Relaxed structures: Si

Films of Si with (111) faces were cut to different thicknesses. Hydrogen caps every broken bond. The in-plane lattice was held at the bulk's, and all atoms relaxed.

The (111) surface of Si (Fd-3m), 9.5 Å film, hydrogen-capped, relaxed in PBE (ABINIT):
8
Lattice="3.8677 0 0 -1.9338 3.3495 0 0 0 23.0438" pbc="T T F"
H 0 2.233 6.496
Si 0 2.233 8.003
Si 0 0 8.763
Si 0 0 11.127
Si 1.934 1.117 11.917
Si 1.934 1.117 14.281
Si 0 2.233 15.041
H 0 2.233 16.548

The (111) surface of Si (Fd-3m), 12.6 Å film, hydrogen-capped, relaxed in PBE (ABINIT):
10
Lattice="3.8677 0 0 -1.9338 3.3495 0 0 0 26.2011" pbc="T T F"
H 0 2.233 6.496
Si 0 2.233 8.003
Si 0 0 8.764
Si 0 0 11.128
Si 1.934 1.117 11.917
Si 1.934 1.117 14.284
Si 0 2.233 15.073
Si 0 2.233 17.437
Si 0 0 18.198
H 0 0 19.705

The (111) surface of Si (Fd-3m), 15.8 Å film, hydrogen-capped, relaxed in PBE (ABINIT):
12
Lattice="3.8677 0 0 -1.9338 3.3495 0 0 0 29.3584" pbc="T T F"
H 0 2.233 6.497
Si 0 2.233 8.003
Si 0 0 8.764
Si 0 0 11.129
Si 1.934 1.117 11.918
Si 1.934 1.117 14.285
Si 0 2.233 15.073
Si 0 2.233 17.44
Si 0 0 18.23
Si 0 0 20.594
Si 1.934 1.117 21.355
H 1.934 1.117 22.862

The (111) surface of Si (Fd-3m), 18.9 Å film, hydrogen-capped, relaxed in PBE (ABINIT):
14
Lattice="3.8677 0 0 -1.9338 3.3495 0 0 0 32.5156" pbc="T T F"
H 0 2.233 6.497
Si 0 2.233 8.004
Si 0 0 8.764
Si 0 0 11.129
Si 1.934 1.117 11.918
Si 1.934 1.117 14.285
Si 0 2.233 15.074
Si 0 2.233 17.442
Si 0 0 18.23
Si 0 0 20.597
Si 1.934 1.117 21.387
Si 1.934 1.117 23.751
Si 0 2.233 24.512
H 0 2.233 26.019
